Relaxed structures: Ga4TeSe2S

In Ga4TeSe2S, one Te atom in 4 was replaced by P or Bi. All runs used one cell of 32 atoms, in which the atoms and the lattice relaxed.

P substituting for Te in Ga4TeSe2S (P3m1), 1 in 4, relaxed in PBE+D3(BJ) (VASP):
{"group": "P3m1", "cell": {"a": 7.56, "c": 15.78}, "sites": [["Ga", "1a", 0, 0, 0.6753], ["Ga", "1a", 0, 0, 0.8309], ["Ga", "1b", "1/3", "2/3", 0.1786], ["Ga", "1b", "1/3", "2/3", 0.3326], ["Ga", "3d", 0.3031, 0.1516, 0.174], ["Ga", "3d", 0.331, 0.1655, 0.3287], ["Ga", "3d", 0.5003, 0.0005, 0.6744], ["Ga", "3d", 0.5004, 0.0007, 0.8298], ["P", "1a", 0, 0, 0.0979], ["S", "1b", "1/3", "2/3", 0.8922], ["S", "3d", 0.3333, 0.1666, 0.8935], ["Se", "1a", 0, 0, 0.4061], ["Se", "1b", "1/3", "2/3", 0.6007], ["Se", "3d", 0.3328, 0.1664, 0.6005], ["Se", "3d", 0.5011, 0.0023, 0.4041], ["Te", "3d", 0.5013, 0.0027, 0.0902]]}

Bi substituting for Te in Ga4TeSe2S (P3m1), 1 in 4, spin-polarized, relaxed in PBE+D3(BJ) (VASP):
{"group": "P3m1", "cell": {"a": 7.567, "c": 16.158}, "sites": [["Bi", "1a", 0, 0, 0.0702], ["Ga", "1a", 0, 0, 0.6729], ["Ga", "1a", 0, 0, 0.8243], ["Ga", "1b", "1/3", "2/3", 0.1818], ["Ga", "1b", "1/3", "2/3", 0.3326], ["Ga", "3d", 0.001, 0.5005, 0.6738], ["Ga", "3d", 0.0016, 0.5008, 0.8254], ["Ga", "3d", 0.3095, 0.1548, 0.183], ["Ga", "3d", 0.3299, 0.165, 0.3336], ["S", "1b", "1/3", "2/3", 0.8888], ["S", "3d", 0.3335, 0.1667, 0.8869], ["Se", "1a", 0, 0, 0.4096], ["Se", "1b", "1/3", "2/3", 0.6008], ["Se", "3d", 0.0001, 0.5001, 0.4054], ["Se", "3d", 0.3341, 0.167, 0.6015], ["Te", "3d", 0.5024, 0.0047, 0.0966]]}
